Relaxed structures: Y2ScInN4

Films of Y2ScInN4 with (11-20) faces were cut to different thicknesses. Each has the bulk's composition, and bare surfaces. The in-plane lattice was held at the bulk's, and all atoms relaxed.

The (11-20) surface of Y2ScInN4 (R-3m), 5.1 Å film, relaxed in PBE (Quantum ESPRESSO):
24
Lattice="11.0165 0 0 -1.0415 5.7737 0 0 0 16.3892" pbc="T T F"
In 5.508 0 6.467
Y 2.37 1.175 6.484
N 6.314 1.919 6.55
N 3.661 3.854 6.55
Y 7.605 4.599 6.484
N 9.641 0.867 6.64
N 0.334 4.907 6.64
Sc -0.521 2.887 6.753
Sc 0 0 8.195
N 3.616 0.813 8.195
Y 7.911 1.506 8.195
N 0.943 2.108 8.195
In 4.987 2.887 8.195
N 9.032 3.666 8.195
Y 2.064 4.268 8.195
N 6.359 4.96 8.195
Sc -0.521 2.887 9.636
N 9.641 0.867 9.749
N 0.334 4.907 9.749
N 6.314 1.919 9.839
N 3.661 3.854 9.839
In 5.508 0 9.923
Y 2.37 1.175 9.905
Y 7.605 4.599 9.905

The (11-20) surface of Y2ScInN4 (R-3m), 6.8 Å film, relaxed in PBE (Quantum ESPRESSO):
32
Lattice="11.0165 0 0 -1.0415 5.7737 0 0 0 18.0837" pbc="T T F"
Y 2.452 1.391 6.484
N 6.479 2.048 6.484
N 3.496 3.726 6.484
Y 7.523 4.383 6.484
In 5.508 0 6.633
N 9.601 0.784 6.729
N 0.374 4.99 6.729
Sc -0.521 2.887 6.814
In 4.987 2.887 7.828
Sc 0 0 8.006
N 3.903 0.812 8.038
N 0.991 2.135 8.017
N 8.984 3.639 8.017
N 6.072 4.962 8.038
Y 7.956 1.425 8.126
Y 2.019 4.349 8.126
Y 2.539 1.462 9.958
N 6.593 2.075 10.046
N 3.382 3.699 10.046
Y 7.436 4.312 9.958
N 9.505 0.752 10.067
Sc -0.521 2.887 10.077
N 0.47 5.022 10.067
In 5.508 0 10.255
Sc 0 0 11.269
N 0.895 2.103 11.355
N 9.08 3.67 11.355
In 4.987 2.887 11.451
N 4.017 0.839 11.599
Y 8.044 1.496 11.599
Y 1.931 4.277 11.599
N 5.958 4.935 11.599

The (11-20) surface of Y2ScInN4 (R-3m), 8.5 Å film, relaxed in PBE (Quantum ESPRESSO):
40
Lattice="11.0165 0 0 -1.0415 5.7737 0 0 0 19.7783" pbc="T T F"
Y 2.5 1.555 6.512
N 6.452 2.1 6.518
N 3.523 3.673 6.518
Y 7.475 4.218 6.512
In 5.508 0 6.592
N 9.681 0.891 6.69
N 0.294 4.883 6.69
Sc -0.521 2.887 6.81
Sc 0 0 8.111
N 3.887 0.799 8.071
Y 8.031 1.366 8.123
In 4.987 2.887 8.081
Y 1.944 4.408 8.123
N 6.088 4.975 8.071
N 0.987 2.171 8.163
N 8.988 3.603 8.163
In 5.508 0 9.889
N 9.568 0.742 9.889
Y 2.489 1.481 9.889
N 6.403 2.073 9.889
Sc -0.521 2.887 9.889
N 3.572 3.701 9.889
Y 7.486 4.293 9.889
N 0.407 5.032 9.889
N 0.987 2.171 11.615
N 8.988 3.603 11.615
Sc 0 0 11.667
N 3.887 0.799 11.707
Y 8.031 1.366 11.656
In 4.987 2.887 11.697
Y 1.944 4.408 11.656
N 6.088 4.975 11.707
Sc -0.521 2.887 12.968
N 9.681 0.891 13.088
N 0.294 4.883 13.088
In 5.508 0 13.187
Y 2.5 1.555 13.267
N 6.452 2.1 13.261
N 3.523 3.673 13.261
Y 7.475 4.218 13.267
